Computed properties of PbBiScTe4 (I-4m2)

PbBiScTe4 was modelled from SnBiSbTe4 (I-4m2; itself made from GeSb2Te4 by substitution) by replacing Sn by Pb, then replacing Sb by Ga, then replacing Ga by Sc.

The geometry is from r2SCAN (VASP, 450 eV cutoff) under symmetry constraints. Values from PBEsol (GPAW) and the machine-learned potential PET-MAD-S 1.6 follow a separate relaxation.

Computing times, on virtual CPUs of a shared server
Method | k-points | One run
r2SCAN (VASP) | 8×8×8 | not given
r2SCAN (GPAW) | 8×8×8 | 8.4 min on 8 CPUs
PBEsol (GPAW) | 8×8×8 | 4 min on 4 CPUs
PET-MAD-S 1.6 | n/a | under 1 s on 1 CPU
One run is the wall time to compute the 7-atom cell from scratch, at fixed geometry with those k-points, plus any analysis of its bands, orbitals and charges, which differs between methods.

A machine-learned potential finds that this structure, once disturbed, distorts and gains at least 11 meV per atom.

The crystal is tetragonal (I-4m2). Its primitive cell in fractional coordinates:
a, b, c = 7.67, 7.67, 7.67 Å; α, β, γ = 132.08°, 132.08°, 70.11°
Pb 0 0 0
Sc 0.25 0.75 0.5
Te 0.4822 0.9822 0.5
Te 0.2544 0.2544 0
Te 0.0178 0.5178 0.5
Te 0.7456 0.7456 0
Bi 0.5 0.5 0

Sc has 6 Te at 2.92 to 3.12 Å; Bi has 6 Te at 3.08 to 3.12 Å.

Formation energy (eV/atom): r2SCAN gives −0.606, PBEsol gives −0.463, PET-MAD-S 1.6 gives −0.622
Volume per atom (Å³): r2SCAN gives 34.82, PBEsol gives 33.37, PET-MAD-S 1.6 gives 34.91

It has no band gap in r2SCAN. The tight-binding model GFN1-xTB has no result, as it failed a test of convergence.

At 0 K, PET-MAD-S 1.6 finds it unstable, with imaginary vibration at the zone centre (down to 45i cm⁻¹).